Relaxed structures: CaC2

In CaC2, every C atom was replaced by Si or Ge. Each began in the structure of CaC2, and the atoms and the lattice relaxed within its symmetry.

CaC2 (I4/mmm), relaxed in WC (GPAW):
{"group": "I4/mmm", "cell": {"a": 3.816, "c": 6.336}, "sites": [["C", "4e", 0, 0, 0.4007], ["Ca", "2a", 0, 0, 0]]}

CaSi2 (I4/mmm), unstable to distortion according to a learned potential, relaxed in WC (GPAW):
{"group": "I4/mmm", "cell": {"a": 4.104, "c": 7.99}, "sites": [["Ca", "2a", 0, 0, 0], ["Si", "4e", 0, 0, 0.3601]]}

CaSi2 (I4/mmm), unstable to distortion according to a learned potential, relaxed in LDA (CP2K):
{"group": "I4/mmm", "cell": {"a": 4.077, "c": 7.896}, "sites": [["Ca", "2a", 0, 0, 0], ["Si", "4e", 0, 0, 0.3602]]}

CaGe2 (I4/mmm), unstable to distortion according to a learned potential, relaxed in WC (GPAW):
{"group": "I4/mmm", "cell": {"a": 4.17, "c": 8.149}, "sites": [["Ca", "2a", 0, 0, 0], ["Ge", "4e", 0, 0, 0.3531]]}

CaGe2 (I4/mmm), unstable to distortion according to a learned potential, relaxed in LDA (CP2K):
{"group": "I4/mmm", "cell": {"a": 4.142, "c": 8.038}, "sites": [["Ca", "2a", 0, 0, 0], ["Ge", "4e", 0, 0, 0.3548]]}
